Relaxed structures: Hf5Ge3

The amount of Ti in Hf5Ge3 was varied, by putting it in place of one Hf atom (8-fold site) in cells of 32 and 16 atoms. In each cell the atoms and the lattice relaxed.

Hf5Ge3 (P63/mcm), relaxed in HSE06:
{"group": "P6_3/mcm", "cell": {"a": 7.966, "c": 5.547}, "sites": [["Ge", "6g", 0, 0.3898, 0.75], ["Hf", "4d", "1/3", "2/3", 0], ["Hf", "6g", 0, 0.2531, 0.25]]}

Ti substituting for Hf (8-fold site) in Hf5Ge3 (P63/mcm), 5% Ti, relaxed in r2SCAN:
{"group": "P312", "cell": {"a": 7.939, "c": 11.016}, "sites": [["Ge", "6l", 0.0008, 0.39, 0.3743], ["Ge", "6l", 0.003, 0.3923, 0.878], ["Hf", "1d", "1/3", "2/3", 0.5], ["Hf", "1e", "2/3", "1/3", 0], ["Hf", "1f", "2/3", "1/3", 0.5], ["Hf", "2h", "1/3", "2/3", 0.2457], ["Hf", "2i", "2/3", "1/3", 0.2494], ["Hf", "6l", 0.2524, 0.0006, 0.1249], ["Hf", "6l", 0.2528, 0.0002, 0.6254], ["Ti", "1c", "1/3", "2/3", 0]]}

Ti substituting for Hf (8-fold site) in Hf5Ge3 (P63/mcm), 5% Ti, relaxed in PBEsol:
{"group": "P312", "cell": {"a": 7.889, "c": 10.927}, "sites": [["Ge", "6l", 0.0008, 0.3909, 0.3743], ["Ge", "6l", 0.0033, 0.3935, 0.8783], ["Hf", "1d", "1/3", "2/3", 0.5], ["Hf", "1e", "2/3", "1/3", 0], ["Hf", "1f", "2/3", "1/3", 0.5], ["Hf", "2h", "1/3", "2/3", 0.2459], ["Hf", "2i", "2/3", "1/3", 0.2493], ["Hf", "6l", 0.2514, 0.0008, 0.125], ["Hf", "6l", 0.2518, 0.0001, 0.6254], ["Ti", "1c", "1/3", "2/3", 0]]}

Ti substituting for Hf (8-fold site) in Hf5Ge3 (P63/mcm), 5% Ti, relaxed in HSE06:
{"group": "P312", "cell": {"a": 7.948, "c": 11.038}, "sites": [["Ge", "6l", 0.001, 0.3906, 0.3742], ["Ge", "6l", 0.0031, 0.3928, 0.8781], ["Hf", "1d", "1/3", "2/3", 0.5], ["Hf", "1e", "2/3", "1/3", 0], ["Hf", "1f", "2/3", "1/3", 0.5], ["Hf", "2h", "1/3", "2/3", 0.245], ["Hf", "2i", "2/3", "1/3", 0.2494], ["Hf", "6l", 0.2527, 0.0006, 0.1246], ["Hf", "6l", 0.2531, 0.0003, 0.6255], ["Ti", "1c", "1/3", "2/3", 0]]}

Ti substituting for Hf (8-fold site) in Hf5Ge3 (P63/mcm), 10% Ti, relaxed in r2SCAN:
{"group": "P312", "cell": {"a": 7.921, "c": 5.483}, "sites": [["Ge", "6l", 0.3294, 0.0558, 0.2451], ["Hf", "1b", 0, 0, 0.5], ["Hf", "1e", "2/3", "1/3", 0], ["Hf", "1f", "2/3", "1/3", 0.5], ["Hf", "6l", 0.0808, 0.415, 0.7493], ["Ti", "1a", 0, 0, 0]]}

Ti substituting for Hf (8-fold site) in Hf5Ge3 (P63/mcm), 10% Ti, relaxed in PBEsol:
{"group": "P312", "cell": {"a": 7.87, "c": 5.438}, "sites": [["Ge", "6l", 0.3291, 0.0567, 0.2446], ["Hf", "1b", 0, 0, 0.5], ["Hf", "1e", "2/3", "1/3", 0], ["Hf", "1f", "2/3", "1/3", 0.5], ["Hf", "6l", 0.0819, 0.4162, 0.749], ["Ti", "1a", 0, 0, 0]]}

Ti substituting for Hf (8-fold site) in Hf5Ge3 (P63/mcm), 10% Ti, relaxed in HSE06:
{"group": "P312", "cell": {"a": 7.93, "c": 5.49}, "sites": [["Ge", "6l", 0.3292, 0.0562, 0.2451], ["Hf", "1b", 0, 0, 0.5], ["Hf", "1e", "2/3", "1/3", 0], ["Hf", "1f", "2/3", "1/3", 0.5], ["Hf", "6l", 0.0806, 0.4149, 0.7497], ["Ti", "1a", 0, 0, 0]]}
